Computed properties of VMoSi4 (P4/nmm)

This crystal was modelled from MoSi2 (I4/mmm) by making a 2 + 2 superlattice of Mo and V (001) planes.

Method
We optimised the atoms and lattice with plane-wave r2SCAN, keeping the symmetry. For comparison we relaxed it with the hybrid HSE06.

Computing times, on virtual CPUs of a shared AMD EPYC server
Method | k-points | One run
r2SCAN | 11×11×2 | 47 s on 1 CPU
HSE06 | 10×10×2 | 63 s on 4 CPUs
One run is the wall time to compute the 12-atom cell from scratch, at fixed geometry with those k-points, plus any analysis of its bands, orbitals and charges, which differs between methods.

The resistivity is only the part that phonons cause in a perfect, ordered crystal, by the Boltzmann equation with harmonic phonons and no thermal expansion. In tests, half of 74 compounds measured 1.1 to 2 times r2SCAN's value, or 1.2 to 2.1 times PBEsol's, in part from their defects. A quarter measured more, carbides often several times as much, and a few about a third less than was computed. The mean over directions is the inverse of the mean conductivity, and is near a polycrystal's value. HSE06 tends to make a metal's bands too wide and its moments too large, so a GGA is often nearer to measurement.

Structure
The crystal is tetragonal (P4/nmm). Its primitive cell in JSON:
{"lattice_angstrom": [[3.1624, 0.0, 0.0], [0.0, 3.1624, 0.0], [0.0, 0.0, 15.5666]], "species": ["Si", "Si", "Si", "Si", "Si", "Si", "Si", "Si", "V", "V", "Mo", "Mo"], "fractional": [[0.0, 0.0, 0.1668], [0.0, 0.0, 0.6681], [0.5, 0.5, 0.4132], [0.5, 0.5, 0.9219], [0.5, 0.5, 0.0832], [0.5, 0.5, 0.5819], [0.0, 0.0, 0.3281], [0.0, 0.0, 0.8368], [0.0, 0.0, 0.0013], [0.5, 0.5, 0.2487], [0.0, 0.0, 0.4989], [0.5, 0.5, 0.7511]]}

Stability
At 0 K, r2SCAN finds no imaginary vibration in a supercell of 384 atoms.

Properties
Property | r2SCAN | HSE06
Formation energy (eV/atom) | −0.431 | −0.501
Volume per atom (Å³) | 12.97 | 12.85
Resistivity from phonons at 300 K (mean over directions), in μΩ cm | 22.3 | n/a
Bulk modulus (GPa) | n/a | 212

It has no band gap in r2SCAN, and the states at the Fermi level are mainly V d and Mo d. It has none in HSE06 either.